Relaxed structures: SrCaMg4

In SrCaMg4, every Ca atom was replaced by Y, Ba or Eu. Each began in the structure of SrCaMg4, and the atoms and the lattice relaxed within its symmetry.

SrCaMg4 (P63mc), relaxed in r2SCAN+rVV10 (VASP):
{"group": "P6_3mc", "cell": {"a": 6.341, "c": 10.168}, "sites": [["Ca", "2b", "1/3", "2/3", 0.0606], ["Mg", "2a", 0, 0, 0.001], ["Mg", "6c", 0.1681, 0.3361, 0.7503], ["Sr", "2b", "1/3", "2/3", 0.4377]]}

BaSrMg4 (P63mc), relaxed in r2SCAN+rVV10 (VASP):
{"group": "P6_3mc", "cell": {"a": 6.536, "c": 10.435}, "sites": [["Ba", "2b", "1/3", "2/3", 0.0594], ["Mg", "2a", 0, 0, 0.4987], ["Mg", "6c", 0.164, 0.3281, 0.7498], ["Sr", "2b", "1/3", "2/3", 0.4424]]}

SrYMg4 (P63mc), held on the lattice of SrCaMg4, relaxed in PBEsol (VASP):
{"group": "P6_3mc", "cell": {"a": 6.31, "c": 10.096}, "sites": [["Mg", "2a", 0, 0, 0.004], ["Mg", "6c", 0.1695, 0.3389, 0.75], ["Sr", "2b", "1/3", "2/3", 0.4368], ["Y", "2b", "1/3", "2/3", 0.0591]]}
